Relaxed structures: InAlO3

One point defect at a time was put into InAlO3: In vacancy; H interstitial. The perfect cell has 40 atoms. Its lattice was held, and the atoms relaxed.

A neutral In vacancy in InAlO3 (R3c), 40-atom cell, spin-polarized, relaxed in PBE (Quantum ESPRESSO):
{"group": "R3", "cell": {"a": 10.388, "c": 13.517}, "sites": [["Al", "3a", 0, 0, 0.3363], ["Al", "3a", 0, 0, 0.8521], ["Al", "9b", 0.0002, 0.5003, 0.351], ["Al", "9b", 0.0079, 0.5013, 0.8514], ["In", "3a", 0, 0, 0.6296], ["In", "9b", 0.0019, 0.4993, 0.6286], ["In", "9b", 0.0024, 0.5013, 0.1301], ["O", "9b", 0.0016, 0.3023, 0.0915], ["O", "9b", 0.0042, 0.6989, 0.5887], ["O", "9b", 0.0059, 0.2002, 0.5892], ["O", "9b", 0.0104, 0.7905, 0.0881], ["O", "9b", 0.026, 0.8662, 0.756], ["O", "9b", 0.0297, 0.1671, 0.2621], ["O", "9b", 0.1703, 0.1356, 0.4239], ["O", "9b", 0.1732, 0.0359, 0.9232]]}

A neutral H interstitial in InAlO3 (R3c), 40-atom cell, relaxed in PBE (Quantum ESPRESSO):
41
Lattice="5.1938 2.9986 -4.5058 0 5.9973 4.5058 5.1938 -2.9986 4.5058" pbc="T T T"
Al 5.21 2.979 -2.54
O 6.738 2.712 -1.268
O 4.68 4.435 -1.28
O 4.241 1.774 -1.226
Al 7.812 1.481 -0.31
Al 5.207 5.977 -0.293
Al 2.689 1.43 -0.164
In 5.227 2.996 0.447
O 3.553 0.257 1.009
O 8.791 0.297 0.984
O 1.095 1.24 1.001
O 6.264 1.218 1.025
O 3.174 2.914 1.026
O 8.306 2.957 0.964
O 6.215 4.812 0.956
O 3.693 5.708 0.971
O 5.725 7.445 0.973
Al 5.088 0.042 1.935
Al 7.803 4.517 1.929
Al 2.625 4.487 1.953
H 6.896 -0.961 2.459
In 7.836 1.557 2.66
In 5.21 5.983 2.688
In 2.586 1.502 2.78
O 6.874 -0.331 3.242
O 1.61 3.318 3.23
O 6.798 3.316 3.231
O 9.337 4.199 3.194
O 2.088 5.957 3.243
O 7.285 5.952 3.207
O 4.26 -1.191 3.263
O 4.685 1.403 3.253
O 4.156 4.226 3.263
Al 5.214 2.964 4.211
In 2.584 4.452 4.933
In 7.851 4.472 4.862
In 5.174 -0.025 5.032
O 6.217 1.783 5.462
O 3.712 2.733 5.479
O 5.818 4.487 5.589
In 5.216 2.972 7.222
